Relaxed structures: Ag7In3

A uniaxial stress strained Ag7In3 along [0001]. Positive strain is tensile. The atoms and the rest of the lattice relaxed, so that the only stress is the imposed one.

Ag7In3 (P3m1), relaxed in PBE (VASP) (doubtful: the k-mesh, or the interpolation on it, may be too coarse):
{"group": "P3m1", "cell": {"a": 3.053, "c": 25.142}, "sites": [["Ag", "1a", 0, 0, 0.3446], ["Ag", "1a", 0, 0, 0.5306], ["Ag", "1a", 0, 0, 0.9611], ["Ag", "1c", "2/3", "1/3", 0.0539], ["Ag", "1c", "2/3", "1/3", 0.252], ["Ag", "1c", "2/3", "1/3", 0.4375], ["Ag", "1c", "2/3", "1/3", 0.8682], ["In", "1a", 0, 0, 0.1529], ["In", "1a", 0, 0, 0.7655], ["In", "1c", "2/3", "1/3", 0.6336]]}

Ag7In3 (P3m1), -1.6% uniaxial strain along [0001], relaxed in PBE (VASP) (doubtful: the k-mesh, or the interpolation on it, may be too coarse):
{"group": "P3m1", "cell": {"a": 3.071, "c": 24.737}, "sites": [["Ag", "1a", 0, 0, 0.3444], ["Ag", "1a", 0, 0, 0.5309], ["Ag", "1a", 0, 0, 0.9613], ["Ag", "1c", "2/3", "1/3", 0.0542], ["Ag", "1c", "2/3", "1/3", 0.2515], ["Ag", "1c", "2/3", "1/3", 0.4375], ["Ag", "1c", "2/3", "1/3", 0.8681], ["In", "1a", 0, 0, 0.1529], ["In", "1a", 0, 0, 0.7652], ["In", "1c", "2/3", "1/3", 0.6339]]}

Ag7In3 (P3m1), -0.8% uniaxial strain along [0001], relaxed in PBE (VASP) (doubtful: the k-mesh, or the interpolation on it, may be too coarse):
{"group": "P3m1", "cell": {"a": 3.061, "c": 24.938}, "sites": [["Ag", "1a", 0, 0, 0.3444], ["Ag", "1a", 0, 0, 0.5307], ["Ag", "1a", 0, 0, 0.9612], ["Ag", "1c", "2/3", "1/3", 0.0541], ["Ag", "1c", "2/3", "1/3", 0.2517], ["Ag", "1c", "2/3", "1/3", 0.4375], ["Ag", "1c", "2/3", "1/3", 0.8682], ["In", "1a", 0, 0, 0.1529], ["In", "1a", 0, 0, 0.7654], ["In", "1c", "2/3", "1/3", 0.6338]]}

Ag7In3 (P3m1), +0.8% uniaxial strain along [0001], relaxed in PBE (VASP) (doubtful: the k-mesh, or the interpolation on it, may be too coarse):
{"group": "P3m1", "cell": {"a": 3.046, "c": 25.34}, "sites": [["Ag", "1a", 0, 0, 0.3448], ["Ag", "1a", 0, 0, 0.5305], ["Ag", "1a", 0, 0, 0.9609], ["Ag", "1c", "2/3", "1/3", 0.0536], ["Ag", "1c", "2/3", "1/3", 0.2523], ["Ag", "1c", "2/3", "1/3", 0.4376], ["Ag", "1c", "2/3", "1/3", 0.8683], ["In", "1a", 0, 0, 0.1529], ["In", "1a", 0, 0, 0.7656], ["In", "1c", "2/3", "1/3", 0.6335]]}

Ag7In3 (P3m1), +1.6% uniaxial strain along [0001], relaxed in PBE (VASP) (doubtful: the k-mesh, or the interpolation on it, may be too coarse):
{"group": "P3m1", "cell": {"a": 3.038, "c": 25.541}, "sites": [["Ag", "1a", 0, 0, 0.3451], ["Ag", "1a", 0, 0, 0.5304], ["Ag", "1a", 0, 0, 0.9608], ["Ag", "1c", "2/3", "1/3", 0.0533], ["Ag", "1c", "2/3", "1/3", 0.2527], ["Ag", "1c", "2/3", "1/3", 0.4377], ["Ag", "1c", "2/3", "1/3", 0.8683], ["In", "1a", 0, 0, 0.1529], ["In", "1a", 0, 0, 0.7659], ["In", "1c", "2/3", "1/3", 0.6331]]}

Ag7In3 (P3m1), +1.6% uniaxial strain along [0001], other dimensions held, relaxed in PBE (VASP) (doubtful: the k-mesh, or the interpolation on it, may be too coarse):
{"group": "P3m1", "cell": {"a": 3.053, "c": 25.541}, "sites": [["Ag", "1a", 0, 0, 0.3447], ["Ag", "1a", 0, 0, 0.5297], ["Ag", "1a", 0, 0, 0.9613], ["Ag", "1c", "2/3", "1/3", 0.0537], ["Ag", "1c", "2/3", "1/3", 0.2525], ["Ag", "1c", "2/3", "1/3", 0.4372], ["Ag", "1c", "2/3", "1/3", 0.869], ["In", "1a", 0, 0, 0.153], ["In", "1a", 0, 0, 0.7664], ["In", "1c", "2/3", "1/3", 0.6326]]}
